Cu2PbSiO4 (P-3m1)

The starting structure is that of CuAlO2 (P6_3/mmc), with Al replaced by equal parts of Pb and Si in one ordered arrangement.

The geometry is from PBE (420 eV cutoff) under symmetry constraints. Values from the machine-learned potential MACE-MPA-0 and r2SCAN follow a separate relaxation.

Computing times, on virtual CPUs of a shared Intel Xeon (Granite Rapids) server
Method | k-points | One run
PBE | 13×13×3 | 38 s on 1 CPU
r2SCAN | 13×13×3 | 38 s on 1 CPU
MACE-MPA-0 | n/a | under 1 s on 1 CPU
One run is the wall time to compute the 8-atom cell from scratch, at fixed geometry with those k-points, plus any analysis of its bands, orbitals and charges, which differs between methods.

A machine-learned potential finds that this structure, once disturbed, distorts and gains at least 332 meV per atom. The density of states is a broadened average over interpolated bands, and can be 20% or more from the value at the Fermi level itself. The k-mesh alone can make changes of about 3% in the density of states, so its trend here is hardly resolved.

Method | Formation energy (eV/atom) | Volume per atom (Å³) | Bulk modulus (GPa) | Density of states at E_F (states/eV per atom)
PBE | −0.726 | 13.85 | n/a | 0.37
MACE-MPA-0 | −0.980 | 13.13 | 117 | n/a
r2SCAN | −0.786 | 13.17 | n/a | 0.33

It has no band gap in PBE.

At 0 K, MACE-MPA-0 finds it unstable, with imaginary vibration at the zone centre (down to 164i cm⁻¹).

The crystal is trigonal (P-3m1). Its primitive cell in extended XYZ format, in Å:
8
Lattice="3.2675 0 0 -1.6337 2.8297 0 0 0 11.9874" pbc="T T T"
O 0 1.886 5.146
O 1.634 0.943 10.525
O 0 1.886 1.463
O 1.634 0.943 6.841
Si 0 0 5.994
Cu 1.634 0.943 8.737
Cu 0 1.886 3.251
Pb 0 0 0